Computed properties of Ni2SiAl (P4/mmm)

Ni2SiAl was built from Ni2GaAl (P4/mmm; itself made from NiAl by substitution) by replacing Ga by Si.

Method
Structure relaxed by PBE in the program VASP. Relaxed separately: the machine-learned potential MACE-MPA-0.

Computing times, on virtual CPUs of a shared server
Method | k-points | One run
PBE (VASP) | 10×10×14 | 48 s on 1 CPU
r2SCAN (VASP) | 10×10×14 | 4.8 min on 1 CPU
MACE-MPA-0 | n/a | under 1 s on 1 CPU
One run is the wall time to compute the 4-atom cell from scratch, at fixed geometry with those k-points, plus any analysis of its bands, orbitals and charges, which differs between methods.

The density of states is a broadened average over interpolated bands, and can be 20% or more from the value at the Fermi level itself. The properties listed below are for a state with no moment on Ni. The Fermi velocity is from interpolated bands, which at times puts it 10 to 20% too low.

Structure
The crystal is tetragonal (P4/mmm). Its primitive cell in JSON:
{"lattice_angstrom": [[0.0, -2.8107, 2.8107], [0.0, 2.8107, 2.8107], [-2.926, 0.0, 0.0]], "species": ["Al", "Ni", "Ni", "Si"], "fractional": [[0.0, 0.0, 0.5], [0.0, 0.5, 0.0], [0.5, 0.0, 0.0], [0.5, 0.5, 0.5]]}

Properties
Property | PBE | MACE-MPA-0
Formation energy (eV/atom) | −0.529 | −0.512
Volume per atom (Å³) | 11.56 | 11.47
Bulk modulus (GPa) | n/a | 181
Density of states at E_F (states/eV per atom) | 0.27 | n/a
Highest phonon at Γ (cm⁻¹) | 350 | 339
Mean Fermi velocity (10⁵ m/s) | 7.8 | n/a

It has no band gap in PBE, and the states at the Fermi level are mainly Ni d.

Stability
At 0 K, PBE finds no imaginary vibration at the zone centre, though MACE-MPA-0 finds it unstable, with imaginary vibration in a supercell of 64 atoms (down to 40i cm⁻¹).